Relaxed structures: Sc6Ag5Cu

One point defect at a time was put into Sc6Ag5Cu: Sc vacancy (next to 6 Ag, 2 Cu and 6 Sc); O interstitial. The perfect cell has 24 atoms. Its lattice was held, and the atoms relaxed.

Sc6Ag5Cu (Immm), relaxed in r2SCAN:
{"group": "Immm", "cell": {"a": 4.793, "b": 6.77, "c": 14.371}, "sites": [["Ag", "2c", 0, 0, 0.5], ["Ag", "4i", 0, 0, 0.1716], ["Ag", "4j", 0, 0.5, 0.1676], ["Cu", "2b", 0, 0.5, 0.5], ["Sc", "4g", 0, 0.2397, 0], ["Sc", "8l", 0, 0.2553, 0.3378]]}

Sc6Ag5Cu (Immm), relaxed in PBEsol:
{"group": "Immm", "cell": {"a": 4.742, "b": 6.719, "c": 14.228}, "sites": [["Ag", "2c", 0, 0, 0.5], ["Ag", "4i", 0, 0, 0.1718], ["Ag", "4j", 0, 0.5, 0.1676], ["Cu", "2b", 0, 0.5, 0.5], ["Sc", "4g", 0, 0.2397, 0], ["Sc", "8l", 0, 0.2553, 0.3378]]}

A neutral Sc vacancy (next to 6 Ag, 2 Cu and 6 Sc) in Sc6Ag5Cu (Immm), 24-atom cell, relaxed in r2SCAN:
23
Lattice="-2.3966 -3.3849 -7.1854 2.3966 3.3849 -7.1854 4.7933 -6.7697 0" pbc="T T T"
Sc 2.639 -5.076 -12.395
Sc 2.384 -1.694 -11.881
Ag 0.023 -0.171 -11.548
Ag 2.388 -6.596 -9.911
Ag 2.386 0 -9.563
Sc 4.809 -5.036 -9.504
Ag 2.394 -3.478 -9.548
Sc -0.233 -1.782 -9.15
Sc 2.352 -5.588 -7.185
Cu 0.377 -3.722 -7.185
Cu 4.424 -3.672 -7.185
Sc 2.405 -1.896 -7.185
Ag 0.586 0.318 -7.185
Ag 4.193 0.382 -7.185
Sc 2.415 2.678 -7.185
Sc -0.233 -1.782 -5.221
Sc 4.809 -5.036 -4.867
Ag 2.394 -3.478 -4.823
Ag 2.386 0 -4.807
Ag 2.388 -6.596 -4.46
Ag 0.023 -0.171 -2.823
Sc 2.384 -1.694 -2.49
Sc 2.639 -5.076 -1.976

A neutral Sc vacancy (next to 6 Ag, 2 Cu and 6 Sc) in Sc6Ag5Cu (Immm), 24-atom cell, relaxed in PBEsol:
23
Lattice="-2.371 -3.3593 -7.1142 2.371 3.3593 -7.1142 4.7421 -6.7187 0" pbc="T T T"
Sc 2.617 -5.028 -12.286
Sc 2.355 -1.686 -11.771
Ag 0.025 -0.173 -11.42
Ag 2.359 -6.539 -9.833
Ag 2.364 -3.458 -9.458
Ag 2.362 -0.005 -9.484
Sc 4.76 -5 -9.404
Sc -0.236 -1.763 -9.04
Sc 2.332 -5.607 -7.114
Cu 0.396 -3.712 -7.114
Cu 4.354 -3.659 -7.114
Sc 2.378 -1.883 -7.114
Ag 0.628 0.333 -7.114
Ag 4.108 0.394 -7.114
Sc 2.385 2.72 -7.114
Sc -0.236 -1.763 -5.188
Sc 4.76 -5 -4.824
Ag 2.364 -3.458 -4.77
Ag 2.362 -0.005 -4.744
Ag 2.359 -6.539 -4.396
Ag 0.025 -0.173 -2.809
Sc 2.355 -1.686 -2.458
Sc 2.617 -5.028 -1.942

A neutral O interstitial in Sc6Ag5Cu (Immm), 24-atom cell, relaxed in r2SCAN:
25
Lattice="-2.3966 -3.3849 -7.1854 2.3966 3.3849 -7.1854 4.7933 -6.7697 0" pbc="T T T"
Sc 2.353 -5.094 -11.993
Sc 2.337 -1.762 -11.836
Ag -0.09 -0.181 -11.506
Ag 2.386 -6.731 -9.627
Ag 2.289 0.069 -9.567
Sc 4.743 -4.965 -9.536
Ag 2.205 -3.387 -9.469
Sc -0.289 -1.855 -9.001
Sc 1.869 -8.216 -7.185
Sc 2.526 -5.141 -7.185
Cu 0.499 -3.761 -7.185
Cu 4.731 -3.469 -7.185
O -1.229 -2.502 -7.185
Sc 2.564 -1.684 -7.185
Ag 0.434 0.391 -7.185
Ag 4.513 0.367 -7.185
Sc 2.554 2.369 -7.185
Sc -0.289 -1.855 -5.37
Ag 2.205 -3.387 -4.902
Sc 4.743 -4.965 -4.835
Ag 2.289 0.069 -4.804
Ag 2.386 -6.731 -4.743
Ag -0.09 -0.181 -2.865
Sc 2.337 -1.762 -2.535
Sc 2.353 -5.094 -2.377

A neutral O interstitial in Sc6Ag5Cu (Immm), 24-atom cell, relaxed in PBEsol:
25
Lattice="-2.371 -3.3593 -7.1142 2.371 3.3593 -7.1142 4.7421 -6.7187 0" pbc="T T T"
Sc 2.322 -5.051 -11.879
Sc 2.304 -1.738 -11.718
Ag -0.095 -0.168 -11.403
Ag 2.35 -6.678 -9.545
Ag 2.265 0.077 -9.469
Sc 4.692 -4.933 -9.441
Ag 2.187 -3.37 -9.377
Sc -0.275 -1.837 -8.93
Sc 1.863 -8.159 -7.114
Sc 2.503 -5.124 -7.114
Cu 0.497 -3.733 -7.114
Cu 4.67 -3.443 -7.114
O -1.196 -2.485 -7.114
Sc 2.527 -1.676 -7.114
Ag 0.435 0.381 -7.114
Ag 4.465 0.353 -7.114
Sc 2.529 2.344 -7.114
Sc -0.275 -1.837 -5.298
Ag 2.187 -3.37 -4.851
Sc 4.692 -4.933 -4.788
Ag 2.265 0.077 -4.759
Ag 2.35 -6.678 -4.683
Ag -0.095 -0.168 -2.826
Sc 2.304 -1.738 -2.51
Sc 2.322 -5.051 -2.35
